Orthorhombic Ag3Bi from first principles

This crystal was modelled from Ag3Sb (Pmmn) by replacing Sb by Bi.

The DFT code relaxed the cell in r2SCAN, with the DFT code's soft PAW datasets, plane waves to 500 eV, Gaussian smearing of 0.1 eV. A copy was also relaxed with the hybrid HSE06, PBEsol and the machine-learned potential MACE-MPA-0.

Computing times, on virtual CPUs of a shared AMD EPYC server
Method | k-points | One run
r2SCAN | 7×6×7 | 82 s on 1 CPU
PBEsol | 7×6×7 | 56 s on 1 CPU
HSE06 | 6×5×6 | 60 s on 6 CPUs
MACE-MPA-0 | n/a | under 1 s on 1 CPU
One run is the wall time to compute the 8-atom cell from scratch, at fixed geometry with those k-points, plus any analysis of its bands, orbitals and charges, which differs between methods.

HSE06 tends to make a metal's bands too wide and its moments too large, so a GGA is often nearer to measurement. The density of states is a broadened average over interpolated bands, and can be 20% or more from the value at the Fermi level itself.

{"space_group": "Pmmn (No. 59, origin choice 1)", "abc_angstrom": [4.783, 6.045, 5.711], "angles": [90, 90, 90], "sites": [["Ag", "2a", 0, 0, 0.7863], ["Ag", "4e", 0, 0.2513, 0.3554], ["Bi", "2b", 0.5, 0, 0.1455]]}

At 0 K, r2SCAN finds no imaginary vibration at the zone centre. In r2SCAN it is unstable against its elements.

Property | r2SCAN | HSE06 | PBEsol | MACE-MPA-0
Formation energy (eV/atom) | 0.079 | 0.017 | 0.047 | 0.035
Volume per atom (Å³) | 20.64 | 20.75 | 19.81 | 21.46
Bulk modulus (GPa) | n/a | n/a | 86 | 61
Density of states within 0.4 eV of E_F (states/eV per atom) | 0.30 | 0.24 | 0.32 | n/a
Shear modulus (GPa) | n/a | n/a | 18 | 12
Debye temperature from elasticity (K) | n/a | n/a | 159 | 131

It has no band gap in r2SCAN, and the states at the Fermi level are mainly Bi p and Ag s. It has none in HSE06 either.